Crystal record: MoNiGa (Imma)

The starting structure is a calculated one from the Alexandria database (agm002112851).

How was it computed?
Structure relaxed by r2SCAN in a DFT program. Relaxed separately: PBEsol.

Computing times, on virtual CPUs of a shared AMD EPYC server
Method | k-points | One run
r2SCAN | 10×10×10 | 86 s on 1 CPU
PBEsol | 10×10×10 | 63 s on 1 CPU
r2SCAN+rVV10 | 10×10×10 | 80 s on 4 CPUs
HSE06 | 8×8×8 | 79 s on 6 CPUs
One run is the wall time to compute the 6-atom cell from scratch, at fixed geometry with those k-points, plus any analysis of its bands, orbitals and charges, which differs between methods.

The properties listed below are for a state with no moment on Ni. The plasma energy is the unscreened one, from the bands' slopes on the Fermi surface, which was sampled on a fine grid of its own, and not on the k-mesh. It is not the plasmon's energy, which is shifted by transitions between bands. Among metals that have been measured, Drude fits to optical data mostly come within 10% of such values for simple and noble metals. They are up to about 40% lower for transition metals and their compounds, and lower still for strongly correlated ones. The mean over directions is a root mean square. The resistivity is only the part that phonons cause in a perfect, ordered crystal, by the Boltzmann equation with harmonic phonons and no thermal expansion. In tests, half of 74 compounds measured 1.1 to 2 times r2SCAN's value, or 1.2 to 2.1 times PBEsol's, in part from their defects. A quarter measured more, carbides often several times as much, and a few about a third less than was computed. The mean over directions is the inverse of the mean conductivity, and is near a polycrystal's value.

What does the calculation predict?
Formation energy (eV/atom): r2SCAN gives −0.246, PBEsol gives −0.270
Volume per atom (Å³): r2SCAN gives 12.95, PBEsol gives 12.80
Resistivity from phonons at 300 K (mean over directions), in μΩ cm: r2SCAN gives 32.5, PBEsol gives 32.3
Drude plasma energy (mean over directions), in eV: r2SCAN gives 3.46, PBEsol gives 3.48

It has no band gap in r2SCAN, and the states at the Fermi level are mainly Mo d and Ni d. It has none in HSE06 either.

What is known of its stability?
At 0 K, r2SCAN finds no imaginary vibration in a supercell of 384 atoms.

Where are the atoms?
The crystal is orthorhombic (Imma). Its primitive cell in extended XYZ format, in Å:
6
Lattice="-2.3785 2.4425 3.3425 2.3785 -2.4425 3.3425 2.3785 2.4425 -3.3425" pbc="T T T"
Ni 1.189 -1.221 1.671
Ni 1.189 1.221 -1.671
Ga 0 2.442 0
Ga 0 0 0
Mo 2.379 1.221 0.855
Mo 0 1.221 2.488